Crystal record: WZrMo2Se8 (Pmm2)

WZrMo2Se8 was modelled from WMo3Te8 (Pmm2; itself made from MoTe2 by substitution) by replacing Te by Se, then replacing 33.3% of the Mo by Zr in an ordered pattern.

Method
Structure relaxed by rev-vdW-DF2 in the program VASP. Also run on that structure: r2SCAN (VASP).

Computing times, on virtual CPUs of a shared server
Method | k-points | One run
rev-vdW-DF2 (VASP) | 9×3×5 | 2.5 min on 12 CPUs
r2SCAN (VASP) | 9×3×5 | 3.6 min on 8 CPUs
One run is the wall time to compute the 12-atom cell from scratch, at fixed geometry with those k-points, plus any analysis of its bands, orbitals and charges, which differs between methods.

The density of states is a broadened average over interpolated bands, and can be 20% or more from the value at the Fermi level itself.

Structure
{"space_group": "Pmm2 (No. 25)", "abc_angstrom": [3.381, 12.935, 5.882], "angles": [90, 90, 90], "sites": [["Zr", "1a", 0, 0, 0.6815], ["Mo", "1c", 0.5, 0, 0.1596], ["Mo", "1b", 0, 0.5, 0.333], ["Se", "2g", 0, 0.3725, 0.6672], ["Se", "2h", 0.5, 0.1382, 0.8416], ["Se", "2h", 0.5, 0.3723, 0.167], ["Se", "2g", 0, 0.1283, 0.3195], ["W", "1d", 0.5, 0.5, 0.8352]]}

Properties
Formation energy (eV/atom): rev-vdW-DF2 gives −0.722
Volume per atom (Å³): rev-vdW-DF2 gives 21.44
Density of states within 0.4 eV of E_F (states/eV per atom): rev-vdW-DF2 gives 0.35, r2SCAN gives 0.29

It has no band gap in rev-vdW-DF2, and the states at the Fermi level are mainly Mo d and Se p.

Stability
Its rev-vdW-DF2 energy of mixing from WMo3Se8 and WZr3Se8 in the Pmm2 structure is +41 meV/atom.